Relaxed structures: Nb2O5

In Nb2O5, one Nb atom in 8 was replaced by V, Zr or Ta. All runs used one cell of 28 atoms, in which the atoms and the lattice relaxed.

V substituting for Nb in Nb2O5 (C2/m), 1 in 8, relaxed in PBEsol (VASP):
28
Lattice="-6.3137 1.8945 -3.9556 6.4211 -1.8942 -3.9425 -0.0537 -7.5775 3.9493" pbc="T T T"
O -1.815 -0.018 -5.984
Nb -1.83 -3.78 -4.268
Nb 4.58 -1.936 -4.191
Nb -1.807 0.031 -4.197
O 4.114 -3.85 -3.982
O 0.067 -0.039 -3.953
O 0.081 -7.553 -3.933
O 0.035 -3.792 -3.924
O -2.329 -1.89 -3.942
O 2.434 -1.922 -3.934
O -3.961 0.01 -3.93
Nb 1.924 -3.813 -3.705
O 4.484 -5.67 -2.066
O -1.851 0.006 -2.035
O 1.958 -7.56 -1.898
O -1.907 -3.791 -1.917
O 1.896 -3.799 -1.911
O -4.527 -1.884 -1.937
V -1.853 -3.783 -0.29
O 4.033 -7.578 0.003
O 2.334 -5.674 0.035
O -2.296 -5.625 -0.026
O -3.97 -3.779 -0.014
O -0.112 -3.775 -0.031
Nb 1.813 -3.776 0.231
Nb 1.887 -7.594 0.262
Nb -4.461 -5.652 0.257
O 1.884 -7.595 2.047

Zr substituting for Nb in Nb2O5 (C2/m), 1 in 8, relaxed in PBEsol (VASP):
28
Lattice="-6.4503 1.854 -3.9492 6.5342 -1.8529 -3.8938 -0.123 -7.6906 3.9213" pbc="T T T"
O -1.894 -0.05 -5.947
Nb 4.618 -1.878 -4.108
Nb -1.866 -0.031 -4.135
Nb -1.904 -3.874 -4.006
O -2.364 -1.963 -3.962
O 4.053 -3.75 -3.917
O 0.033 -3.716 -3.929
O 2.382 -1.851 -3.907
O -4.086 -0.036 -3.939
Nb 1.904 -3.78 -3.735
O -1.793 -4.054 -2.085
O -1.944 -0.062 -2.028
O 1.83 -7.628 -1.923
O 4.687 -5.9 -1.916
O 1.947 -3.818 -1.915
O -4.533 -1.978 -1.928
Zr -1.964 -3.888 -0.092
O 3.97 -7.679 -0.013
O -0.099 -7.629 -0.013
O -2.559 -5.877 -0.031
O 2.386 -5.729 0.014
O -4.203 -3.877 0.008
O 0.054 -3.76 0.004
O -0.025 -0.003 -0.024
Nb 1.802 -7.637 0.191
Nb -4.696 -5.802 0.164
Nb 1.874 -3.791 0.192
O 1.799 -7.611 1.998

Ta substituting for Nb in Nb2O5 (C2/m), 1 in 8, relaxed in PBEsol (VASP):
28
Lattice="-6.3952 1.9112 -3.9498 6.4957 -1.9111 -3.9237 -0.05 -7.6439 3.9368" pbc="T T T"
O -1.843 0.004 -5.964
Nb 4.61 -1.905 -4.16
Nb -1.835 -0.006 -4.173
Nb -1.834 -3.82 -4.144
O -2.335 -1.911 -3.962
O 0.051 -7.631 -3.94
O 0.057 -3.826 -3.948
O 4.122 -3.816 -3.939
O 2.432 -1.911 -3.919
O -4.016 0.001 -3.934
O 0.049 -0.009 -3.938
Nb 1.935 -3.815 -3.707
O 4.552 -5.734 -2.004
O -1.884 -3.822 -2.037
O -1.895 -0.001 -2.027
O 1.94 -7.646 -1.915
O 1.942 -3.821 -1.915
O -4.487 -1.913 -1.926
Ta -1.903 -3.822 -0.209
O 4.056 -7.644 -0.01
O -2.378 -5.739 -0.017
O 2.374 -5.733 0.014
O -4.044 -3.822 0.008
O -0.001 -3.822 0.012
Nb 1.884 -7.641 0.231
Nb -4.563 -5.741 0.218
Nb 1.877 -3.825 0.232
O 1.894 -7.641 2.024
